Relaxed structures: Yb5Ag3

One point defect at a time was put into Yb5Ag3: Yb vacancy (site 3 of 3); N interstitial. The perfect cell has 32 atoms. Its lattice was held, and the atoms relaxed.

A neutral Yb vacancy (site 3 of 3) in Yb5Ag3 (Fmmm), 32-atom cell, relaxed in PBEsol:
31
Lattice="-3.8414 -3.8414 -7.0897 -3.8414 -3.8414 7.0897 -7.6769 7.6769 0" pbc="T T T"
Yb -7.714 -0.079 -6.905
Yb -5.047 -1.29 -5.018
Yb -10.273 1.382 -5.01
Ag -7.596 0.096 -3.564
Ag -3.86 -3.823 -3.515
Yb -10.142 -1.382 -2.298
Yb -2.568 -1.274 -2.073
Yb -12.775 1.25 -2.107
Yb -5.132 1.29 -2.088
Yb -8.916 2.533 -2.061
Yb -6.386 -2.477 -2.05
Ag -6.707 -4.817 -0.071
Yb -3.849 -3.845 -0.055
Ag -12.459 -1.023 -0.064
Ag -10.501 0.934 -0.064
Ag -8.694 -2.83 -0.025
Ag -4.809 -0.974 0.031
Ag -2.867 0.968 0.031
Ag -8.678 4.837 0.022
Ag -6.705 2.864 0.054
Yb -7.604 0.031 0.184
Yb -12.801 1.277 2.043
Yb -6.393 -2.636 2.071
Yb -10.248 -1.276 2.063
Yb -2.595 -1.247 2.101
Yb -9.065 2.59 2.079
Ag -7.779 -0.087 3.525
Ag -3.86 -3.823 3.575
Yb -5.206 -1.297 5.04
Yb -10.216 1.233 5.029
Yb -3.838 -3.834 7.035

A neutral N interstitial in Yb5Ag3 (Fmmm), 32-atom cell, relaxed in PBEsol:
33
Lattice="-3.8414 -3.8414 -7.0897 -3.8414 -3.8414 7.0897 -7.6769 7.6769 0" pbc="T T T"
Yb -5.158 -1.32 -5.023
Yb -10.249 1.267 -5.016
Ag -3.928 -3.862 -3.568
Ag -7.7 -0.089 -3.568
N -7.707 3.808 -3.581
Yb -8.905 2.611 -2.179
Yb -6.437 -2.598 -2.087
Yb -10.255 -1.328 -2.125
Yb -2.576 -1.323 -2.115
Yb -12.843 1.261 -2.125
Yb -5.162 1.262 -2.115
Ag -12.546 -1.031 -0.111
Ag -10.552 0.964 -0.111
Ag -6.717 -4.865 0.01
Ag -8.704 -2.879 0.01
Ag -4.853 -1.014 -0.042
Yb -7.717 -0.026 -0.026
Ag -2.885 0.953 -0.042
Ag -6.722 2.823 0.041
Yb -11.542 3.798 -0.026
Yb -3.873 3.817 -0.026
Ag -8.693 4.793 0.041
Yb -7.698 7.642 -0.026
Yb -6.421 -2.582 2.067
Yb -2.601 -1.298 2.053
Yb -10.349 -1.234 2.113
Yb -12.75 1.167 2.113
Yb -5.137 1.238 2.053
Yb -9.007 2.508 2.074
Ag -3.879 -3.813 3.521
Ag -7.651 -0.041 3.521
Yb -10.351 1.164 4.91
Yb -5.143 -1.304 5.003
